Relaxed structures: LaScZn2

Films of LaScZn2 with (110) faces were cut to different thicknesses. Each has the bulk's composition, and bare surfaces. Indices refer to the conventional cell of the ordered crystal (P4/mmm). The in-plane lattice was held at the bulk's, and all atoms relaxed.

LaScZn2 (P4/mmm), relaxed in PBEsol:
{"group": "P4/mmm", "cell": {"a": 3.436, "c": 7.196}, "sites": [["La", "1a", 0, 0, 0], ["Sc", "1b", 0, 0, 0.5], ["Zn", "2h", 0.5, 0.5, 0.2976]]}

LaScZn2 (P4/mmm), relaxed in r2SCAN+SOC:
{"group": "P4/mmm", "cell": {"a": 3.494, "c": 7.247}, "sites": [["La", "1a", 0, 0, 0], ["Sc", "1b", 0, 0, 0.5], ["Zn", "2h", 0.5, 0.5, 0.3002]]}

The (110) surface of LaScZn2 (P4/mmm), 4.9 Å film, relaxed in r2SCAN:
8
Lattice="7.248 0 0 0 4.9415 0 0 0 15.4298" pbc="T T F"
La 0 2.471 6.357
Sc 3.624 2.471 6.504
Zn 2.093 0 6.704
Zn 5.155 0 6.704
Zn 2.093 2.471 8.726
Zn 5.155 2.471 8.726
Sc 3.624 0 8.926
La 0 0 9.073

The (110) surface of LaScZn2 (P4/mmm), 4.9 Å film, relaxed in PBEsol:
8
Lattice="7.1956 0 0 0 4.8595 0 0 0 15.4298" pbc="T T F"
La 0 2.43 6.346
Sc 3.598 2.43 6.5
Zn 2.048 0 6.746
Zn 5.148 0 6.746
Zn 2.048 2.43 8.684
Zn 5.148 2.43 8.684
Sc 3.598 0 8.93
La 0 0 9.084

The (110) surface of LaScZn2 (P4/mmm), 4.9 Å film, relaxed in r2SCAN+SOC:
8
Lattice="7.2467 0 0 0 4.9419 0 0 0 15.4298" pbc="T T F"
La 0 2.471 6.345
Sc 3.623 2.471 6.502
Zn 2.091 0 6.705
Zn 5.155 0 6.705
Zn 2.091 2.471 8.724
Zn 5.155 2.471 8.724
Sc 3.623 0 8.928
La 0 0 9.084

The (110) surface of LaScZn2 (P4/mmm), 7.3 Å film, relaxed in r2SCAN:
12
Lattice="7.248 0 0 0 4.9415 0 0 0 17.8596" pbc="T T F"
La 0 2.471 6.321
Zn 2.153 0 6.562
Zn 5.095 0 6.562
Sc 3.624 2.471 6.64
La 0 0 8.93
Sc 3.624 0 8.93
Zn 2.017 2.471 8.93
Zn 5.231 2.471 8.93
Sc 3.624 2.471 11.219
Zn 2.153 0 11.298
Zn 5.095 0 11.298
La 0 2.471 11.539

The (110) surface of LaScZn2 (P4/mmm), 7.3 Å film, relaxed in PBEsol:
12
Lattice="7.1956 0 0 0 4.8595 0 0 0 17.8596" pbc="T T F"
La 0 2.43 6.406
Zn 2.108 0 6.606
Zn 5.088 0 6.606
Sc 3.598 2.43 6.647
La 0 0 8.93
Sc 3.598 0 8.93
Zn 2.014 2.43 8.93
Zn 5.182 2.43 8.93
Sc 3.598 2.43 11.212
Zn 2.108 0 11.253
Zn 5.088 0 11.253
La 0 2.43 11.454

The (110) surface of LaScZn2 (P4/mmm), 7.3 Å film, relaxed in r2SCAN+SOC:
12
Lattice="7.2467 0 0 0 4.9419 0 0 0 17.8596" pbc="T T F"
La 0 2.471 6.313
Zn 2.153 0 6.561
Zn 5.094 0 6.561
Sc 3.623 2.471 6.64
La 0 0 8.93
Sc 3.623 0 8.93
Zn 2.015 2.471 8.93
Zn 5.231 2.471 8.93
Sc 3.623 2.471 11.219
Zn 2.153 0 11.299
Zn 5.094 0 11.299
La 0 2.471 11.547

The (110) surface of LaScZn2 (P4/mmm), 9.7 Å film, relaxed in r2SCAN:
16
Lattice="7.248 0 0 0 4.9415 0 0 0 20.2894" pbc="T T F"
La 0 2.471 6.3
Zn 2.235 0 6.575
Zn 5.013 0 6.575
Sc 3.624 2.471 6.698
La 0 0 8.782
Zn 2.002 2.471 8.928
Zn 5.246 2.471 8.928
Sc 3.624 0 9.027
Sc 3.624 2.471 11.262
Zn 2.002 0 11.362
Zn 5.246 0 11.362
La 0 2.471 11.507
Sc 3.624 0 13.591
Zn 2.235 2.471 13.714
Zn 5.013 2.471 13.714
La 0 0 13.989

The (110) surface of LaScZn2 (P4/mmm), 9.7 Å film, relaxed in PBEsol:
16
Lattice="7.1956 0 0 0 4.8595 0 0 0 20.2894" pbc="T T F"
La 0 2.43 6.31
Sc 3.598 2.43 6.459
Zn 2.126 0 6.71
Zn 5.07 0 6.71
Zn 2.086 2.43 8.725
Zn 5.109 2.43 8.725
La 0 0 9.127
Sc 3.598 0 9.091
La 0 2.43 11.162
Sc 3.598 2.43 11.198
Zn 2.086 0 11.564
Zn 5.109 0 11.564
Zn 2.126 2.43 13.58
Zn 5.07 2.43 13.58
Sc 3.598 0 13.831
La 0 0 13.979

The (110) surface of LaScZn2 (P4/mmm), 9.7 Å film, relaxed in r2SCAN+SOC:
16
Lattice="7.2467 0 0 0 4.9419 0 0 0 20.2894" pbc="T T F"
La 0 2.471 6.28
Zn 2.231 0 6.579
Zn 5.016 0 6.579
Sc 3.623 2.471 6.68
La 0 0 8.8
Zn 2.007 2.471 8.91
Zn 5.239 2.471 8.91
Sc 3.623 0 9.034
Sc 3.623 2.471 11.256
Zn 2.007 0 11.379
Zn 5.239 0 11.379
La 0 2.471 11.489
Sc 3.623 0 13.61
Zn 2.231 2.471 13.71
Zn 5.016 2.471 13.71
La 0 0 14.01
